Relaxed structures: Ta2CSe

Films of Ta2CSe with (010) faces were cut to different thicknesses. Each has the bulk's composition, and bare surfaces. Indices refer to the conventional cell of the ordered crystal (Imm2). The in-plane lattice was held at the bulk's, and all atoms relaxed.

The (010) surface of Ta2CSe (Imm2), 4.8 Å film, relaxed in PBEsol (VASP):
12
Lattice="11.3905 0 0 0 3.088 0 0 0 16.2228" pbc="T T F"
Se 0.986 0 6.327
Ta 5.263 0 6.526
C 3.927 1.544 6.819
Ta 8.704 1.544 6.843
Ta 2.967 0 8.111
C 9.743 0 8.111
Se 6.565 1.544 8.111
Ta 11.353 1.544 8.111
C 3.927 1.544 9.404
Ta 8.704 1.544 9.38
Ta 5.263 0 9.697
Se 0.986 0 9.896

The (010) surface of Ta2CSe (Imm2), 6.4 Å film, relaxed in PBEsol (VASP):
16
Lattice="11.3905 0 0 0 3.088 0 0 0 17.8342" pbc="T T F"
Se 0.935 0 4.858
Ta 11.19 1.544 6.622
Ta 2.767 0 6.712
C 9.712 0 7.041
C 4.142 1.544 7.005
Ta 5.335 0 7.846
Ta 8.68 1.544 7.923
Se 0.933 0 8.398
Se 6.629 1.544 9.436
Ta 2.985 0 9.911
Ta 11.03 1.544 9.989
C 9.838 0 10.829
C 4.017 1.544 10.793
Ta 8.462 1.544 11.123
Ta 5.494 0 11.212
Se 6.63 1.544 12.976

The (010) surface of Ta2CSe (Imm2), 8.1 Å film, relaxed in PBEsol (VASP):
20
Lattice="11.3905 0 0 0 3.088 0 0 0 19.4457" pbc="T T F"
Se 0.965 0 6.32
Ta 5.331 0 6.536
Ta 8.773 1.544 6.773
C 3.981 1.544 6.899
Ta 11.228 1.544 8.016
Ta 3.015 0 8.1
Se 6.666 1.544 8.075
C 9.472 0 8.152
Se 0.948 0 9.723
Ta 5.42 0 9.723
C 3.8 1.544 9.723
Ta 8.746 1.544 9.723
Ta 3.015 0 11.346
C 9.472 0 11.294
Se 6.666 1.544 11.371
Ta 11.228 1.544 11.429
C 3.981 1.544 12.546
Ta 8.773 1.544 12.672
Ta 5.331 0 12.909
Se 0.965 0 13.126

The (010) surface of Ta2CSe (Imm2), 9.7 Å film, relaxed in PBEsol (VASP):
24
Lattice="11.3905 0 0 0 3.088 0 0 0 21.0571" pbc="T T F"
Se 0.974 0 6.28
Ta 5.404 0 6.578
Ta 8.701 1.544 6.747
C 4.019 1.544 6.9
Ta 11.185 1.544 7.948
Ta 3.047 0 8.056
Se 6.669 1.544 8.143
C 9.459 0 8.155
Se 0.956 0 9.644
Ta 5.435 0 9.779
C 3.804 1.544 9.768
Ta 8.735 1.544 9.772
Ta 3.039 0 11.285
C 9.5 0 11.289
Ta 11.13 1.544 11.278
Se 6.651 1.544 11.413
Se 0.974 0 12.914
C 3.764 1.544 12.902
Ta 8.743 1.544 13.001
Ta 5.49 0 13.109
C 9.714 0 14.157
Ta 3.006 0 14.31
Ta 11.099 1.544 14.479
Se 6.669 1.544 14.777
